Relaxed structures: Ca2RuSi2

Films of Ca2RuSi2 were cut with (001) or (010) faces. Each has the bulk's composition, and bare surfaces. Indices refer to the conventional cell of the ordered crystal (C2/m). The in-plane lattice was held at the bulk's, and all atoms relaxed.

Ca2RuSi2 (C2/m), relaxed in r2SCAN+rVV10:
{"group": "C2/m", "cell": {"a": 10.818, "b": 4.281, "c": 10.292, "beta": 120.57}, "sites": [["Ca", "4i", 0.0109, 0, 0.1768], ["Ca", "4i", 0.1873, 0, 0.6035], ["Ru", "4i", 0.2252, 0.5, 0.8774], ["Si", "4i", 0.0082, 0.5, 0.6242], ["Si", "4i", 0.1619, 0.5, 0.0659]]}

The (001) surface of Ca2RuSi2 (C2/m), 8.8 Å film, relaxed in r2SCAN:
10
Lattice="4.2887 0 0 -2.1444 5.4522 0 0 0 19.9799" pbc="T T F"
Ca 0 1.268 6.311
Si 2.144 3.237 6.794
Ca 0 4.558 8.415
Ru 2.144 2.25 8.934
Si 0 1.284 9.336
Si 2.144 3.882 10.644
Ru 0 2.917 11.046
Ca 2.144 0.609 11.565
Si 0 1.93 13.186
Ca 2.144 3.899 13.669

The (001) surface of Ca2RuSi2 (C2/m), 8.8 Å film, relaxed in PBEsol:
10
Lattice="4.2632 0 0 -2.1316 5.3623 0 0 0 19.9799" pbc="T T F"
Ca 0 1.218 6.367
Si 2.132 3.19 6.821
Ca 0 4.473 8.422
Ru 2.132 2.199 8.942
Si 0 1.204 9.37
Si 2.132 3.877 10.61
Ru 0 2.883 11.038
Ca 2.132 0.609 11.558
Si 0 1.891 13.159
Ca 2.132 3.863 13.613

The (001) surface of Ca2RuSi2 (C2/m), 8.8 Å film, relaxed in r2SCAN+rVV10:
10
Lattice="4.2813 0 0 -2.1406 5.4088 0 0 0 19.9799" pbc="T T F"
Ca 0 1.23 6.311
Si 2.141 3.202 6.797
Ca 0 4.517 8.415
Ru 2.141 2.225 8.939
Si 0 1.253 9.344
Si 2.141 3.872 10.636
Ru 0 2.9 11.041
Ca 2.141 0.609 11.565
Si 0 1.924 13.183
Ca 2.141 3.896 13.669

The (010) surface of Ca2RuSi2 (C2/m), 8.5 Å film, relaxed in r2SCAN+rVV10:
40
Lattice="10.4719 0.0188 0 -4.7233 9.1449 0 0 0 19.3948" pbc="T T F"
Si -1.499 3.828 6.274
Si 7.248 5.336 6.274
Ca 3.705 3.138 6.448
Ca 2.043 6.025 6.448
Ca 7.076 0.948 6.458
Ca -1.327 8.216 6.458
Si 0.994 0.83 6.638
Si 4.755 8.334 6.638
Ru 0.634 3.142 6.745
Ru 5.114 6.022 6.745
Si 4.652 1.104 8.363
Si 1.096 8.06 8.363
Ru 2.17 1.366 8.596
Ru 3.579 7.798 8.596
Ca 9.579 1.667 8.719
Si 1.699 3.729 8.699
Si 4.05 5.434 8.699
Ca -3.83 7.497 8.719
Ca 6.527 3.863 8.777
Ca -0.778 5.301 8.777
Ca 6.819 0.738 10.618
Ca -1.071 8.426 10.618
Si 1.176 0.853 10.696
Ca 3.767 2.934 10.675
Ca 1.981 6.23 10.675
Si 4.573 8.311 10.696
Ru 0.704 3.216 10.798
Ru 5.044 5.948 10.798
Si -1.778 3.478 11.032
Si 7.527 5.685 11.032
Ru 2.24 1.44 12.65
Ru 3.509 7.724 12.65
Si 1.88 3.752 12.757
Si 3.868 5.412 12.757
Ca 9.641 1.462 12.947
Ca 6.27 3.653 12.937
Ca -0.521 5.511 12.937
Ca -3.892 7.702 12.947
Si 4.374 0.754 13.121
Si 1.375 8.41 13.121
